W2MoSiC4 (P3m1)

The starting structure is that of SiC (P6_3mc), with 1/2 of the Si replaced by W and 1/4 of the Si replaced by Mo in one ordered arrangement.

Method
Our DFT code relaxed the cell in r2SCAN, with our DFT code's soft PAW datasets, plane waves to 500 eV, Gaussian smearing of 0.1 eV. A copy was also relaxed with PBEsol (our DFT code) and the machine-learned potential SevenNet-l3i5.

Computing times, on virtual CPUs of a shared AMD EPYC server
Method | k-points | One run
r2SCAN (our DFT code) | 13×13×3 | 45 s on 1 CPU
r2SCAN (VASP) | 13×13×3 | not given
PBEsol (our DFT code) | 13×13×3 | 27 s on 1 CPU
mTASK (VASP) | 13×13×3 | not given
r2SCAN+SOC (our DFT code) | 13×13×3 | 99 s on 1 CPU
HSE06 (our DFT code) | 7×7×2 | 64 s on 1 CPU
HISS+SOC (our DFT code) | 7×7×2 | 3.1 min on 4 CPUs
SevenNet-l3i5 | n/a | under 1 s on 1 CPU
PBEsol+DMFT (w2dynamics) | 12×12×4 | not given
One run is the wall time to compute the 8-atom cell from scratch, at fixed geometry with those k-points, plus any analysis of its bands, orbitals and charges, which differs between methods. DMFT's k-points and times are for primitive cells, which can have fewer atoms, and one run covers its bands and all the iterations of its loop.

The formation energy's elemental references include diamond-cubic C. The density of states is a broadened average over interpolated bands, and can be 20% or more from the value at the Fermi level itself.

Properties
Property | Method and value
Formation energy (eV/atom) | r2SCAN gives 0.328, PBEsol gives 0.389, SevenNet-l3i5 gives 0.309
Volume per atom (Å³) | r2SCAN gives 12.12, PBEsol gives 11.96, SevenNet-l3i5 gives 12.14
Bulk modulus (GPa) | PBEsol gives 245
Density of states at E_F (states/eV per atom) | r2SCAN gives 0.46, PBEsol gives 0.47

It has no band gap in r2SCAN, and the states at the Fermi level are mainly W d and Mo d. Dynamical mean-field theory (PBEsol+DMFT in w2dynamics; U = 3.2 eV and J = 0.53 eV on Mo d) describes the paramagnet at 600 K. Such results depend on U and J. The paramagnet is a Fermi liquid. It has a mass enhancement of 1.1 and no large unscreened d moment.

Stability
At 0 K, PBEsol finds no imaginary vibration at the zone centre, though SevenNet-l3i5 finds a vibration that is very soft or unstable. In r2SCAN it is unstable against its elements.

Structure
The crystal is trigonal (P3m1). Its primitive cell in JSON:
{"lattice_angstrom": [[3.1286, 0.0, 0.0], [-1.5643, 2.7095, 0.0], [0.0, 0.0, 11.4394]], "species": ["C", "C", "C", "C", "Si", "Mo", "W", "W"], "fractional": [[0.0, 0.0, 0.7686], [0.6667, 0.3333, 0.2553], [0.3333, 0.6667, 0.5137], [0.3333, 0.6667, 0.9859], [0.0, 0.0, 0.9404], [0.3333, 0.6667, 0.1725], [0.6667, 0.3333, 0.4284], [0.3333, 0.6667, 0.6871]]}